Relaxed structures: Sc4FeGa3

In Sc4FeGa3, a fraction x of the Ga atoms was replaced by In. Every composition used one cell of 16 atoms with 6 of these sites, and the atoms and the lattice relaxed.

Sc4FeGa3 (P4/mmm), relaxed in PBEsol:
{"group": "P4/mmm", "cell": {"a": 3.2, "c": 13.427}, "sites": [["Fe", "1c", 0.5, 0.5, 0], ["Ga", "1d", 0.5, 0.5, 0.5], ["Ga", "2h", 0.5, 0.5, 0.2362], ["Sc", "2g", 0, 0, 0.1077], ["Sc", "2g", 0, 0, 0.3679]]}

Sc4FeGa3 (P4/mmm), relaxed in r2SCAN+rVV10:
{"group": "P4/mmm", "cell": {"a": 3.226, "c": 13.448}, "sites": [["Fe", "1c", 0.5, 0.5, 0], ["Ga", "1d", 0.5, 0.5, 0.5], ["Ga", "2h", 0.5, 0.5, 0.2356], ["Sc", "2g", 0, 0, 0.1082], ["Sc", "2g", 0, 0, 0.3676]]}

Sc8Fe2InGa5 (I4/mmm), relaxed in PBEsol:
{"group": "I4/mmm", "cell": {"a": 4.538, "c": 27.389}, "sites": [["Fe", "4e", 0, 0, 0.25], ["Ga", "2a", 0, 0, 0], ["Ga", "4e", 0, 0, 0.1345], ["Ga", "4e", 0, 0, 0.3656], ["In", "2b", 0, 0, 0.5], ["Sc", "8g", 0, 0.5, 0.0703], ["Sc", "8g", 0, 0.5, 0.1973]]}

Sc8Fe2InGa5 (I4/mmm), relaxed in r2SCAN+rVV10:
{"group": "I4/mmm", "cell": {"a": 4.579, "c": 27.387}, "sites": [["Fe", "4e", 0, 0, 0.25], ["Ga", "2a", 0, 0, 0], ["Ga", "4e", 0, 0, 0.1348], ["Ga", "4e", 0, 0, 0.3653], ["In", "2b", 0, 0, 0.5], ["Sc", "8g", 0, 0.5, 0.0704], ["Sc", "8g", 0, 0.5, 0.197]]}

Sc8Fe2In3Ga3 (I4/mmm), relaxed in PBEsol:
{"group": "I4/mmm", "cell": {"a": 4.526, "c": 28.942}, "sites": [["Fe", "4e", 0, 0, 0.2496], ["Ga", "2a", 0, 0, 0], ["Ga", "4e", 0, 0, 0.3673], ["In", "2b", 0, 0, 0.5], ["In", "4e", 0, 0, 0.1333], ["Sc", "8g", 0, 0.5, 0.067], ["Sc", "8g", 0, 0.5, 0.1999]]}

Sc8Fe2In3Ga3 (I4/mmm), relaxed in r2SCAN+rVV10:
{"group": "I4/mmm", "cell": {"a": 4.595, "c": 28.568}, "sites": [["Fe", "4e", 0, 0, 0.2497], ["Ga", "2a", 0, 0, 0], ["Ga", "4e", 0, 0, 0.3669], ["In", "2b", 0, 0, 0.5], ["In", "4e", 0, 0, 0.1334], ["Sc", "8g", 0, 0.5, 0.0671], ["Sc", "8g", 0, 0.5, 0.1991]]}

Sc4FeIn3 (P4/mmm), spin-polarized, relaxed in r2SCAN:
{"group": "P4/mmm", "cell": {"a": 3.251, "c": 15.851}, "sites": [["Fe", "1c", 0.5, 0.5, 0], ["In", "1d", 0.5, 0.5, 0.5], ["In", "2h", 0.5, 0.5, 0.232], ["Sc", "2g", 0, 0, 0.0974], ["Sc", "2g", 0, 0, 0.3653]]}

Sc4FeIn3 (P4/mmm), spin-polarized, relaxed in PBEsol:
{"group": "P4/mmm", "cell": {"a": 3.177, "c": 15.692}, "sites": [["Fe", "1c", 0.5, 0.5, 0], ["In", "1d", 0.5, 0.5, 0.5], ["In", "2h", 0.5, 0.5, 0.2314], ["Sc", "2g", 0, 0, 0.0931], ["Sc", "2g", 0, 0, 0.3647]]}

Sc4FeIn3 (P4/mmm), spin-polarized, relaxed in r2SCAN+rVV10:
{"group": "P4/mmm", "cell": {"a": 3.238, "c": 15.774}, "sites": [["Fe", "1c", 0.5, 0.5, 0], ["In", "1d", 0.5, 0.5, 0.5], ["In", "2h", 0.5, 0.5, 0.232], ["Sc", "2g", 0, 0, 0.0976], ["Sc", "2g", 0, 0, 0.3653]]}
